CsRb3Te2 (P-4m2)

This crystal was modelled from CsRb3S2 (P-4m2) by replacing S by Te.

HSE06: hybrid DFT (VASP), gave the structure
r2SCAN: meta-GGA DFT (VASP), relaxed for itself
SevenNet-l3i5+D3(BJ): machine-learned potential, relaxed for itself
r2SCAN+D3(BJ): meta-GGA DFT (GPAW), at the HSE06 geometry

Computing times, on virtual CPUs of a shared Intel Xeon server
Method | k-points | One run
HSE06 (VASP) | 4×4×3 | not given
r2SCAN (VASP) | 5×5×4 | not given
r2SCAN+D3(BJ) (GPAW) | 5×5×4 | 2.4 min on 2 CPUs
r2SCAN-L (VASP) | 5×5×4 | not given
Hartree-Fock (VASP) | 3×3×2 | not given
SevenNet-l3i5+D3(BJ) | n/a | under 1 s on 1 CPU
One run is the wall time to compute the 6-atom cell from scratch, at fixed geometry with those k-points, plus any analysis of its bands, orbitals and charges, which differs between methods. Semilocal runs correct the energies, forces and stresses of HSE06 (VASP) and Hartree-Fock (VASP) for a coarse k-mesh, and a single run's time leaves them out.

Spin-orbit coupling is left out of the properties listed below, though the crystal holds Te.

Tetragonal, P-4m2 (No. 115), with a = 6.130 Å, c = 8.666 Å
Te 2g (0, 1/2, 0.257)
Rb 1b (1/2, 1/2, 0), 1c (1/2, 1/2, 1/2), 1d (0, 0, 1/2)
Cs 1a (0, 0, 0)

Property | Method and value
Band gap (eV) | HSE06 gives 2.54, r2SCAN gives 2.16, r2SCAN+D3(BJ) gives 2.16
Formation energy (eV/atom) | HSE06 gives −1.121, r2SCAN gives −1.213, SevenNet-l3i5+D3(BJ) gives −1.019
Volume per atom (Å³) | HSE06 gives 54.26, r2SCAN gives 54.31, SevenNet-l3i5+D3(BJ) gives 52.26
Bulk modulus (GPa) | SevenNet-l3i5+D3(BJ) gives 12
Harmonic-mean electron mass (m_e) | r2SCAN gives 0.323
Harmonic-mean hole mass (m_e) | r2SCAN gives 2.20
Shear modulus (GPa) | SevenNet-l3i5+D3(BJ) gives 5
Debye temperature from elasticity (K) | SevenNet-l3i5+D3(BJ) gives 105
Highest TO phonon at Γ (cm⁻¹) | SevenNet-l3i5+D3(BJ) gives 83

In HSE06 the gap is indirect; the valence edge is mainly Te p; the conduction edge is mainly Te s and Rb s. Hartree-Fock typically makes a semiconductor's gap 5.9 eV too wide. Hartree-Fock in the program VASP disagrees on the band gap, giving 7.07 eV.

At 0 K, PBEsol in the program Quantum ESPRESSO finds no imaginary vibration at the zone centre.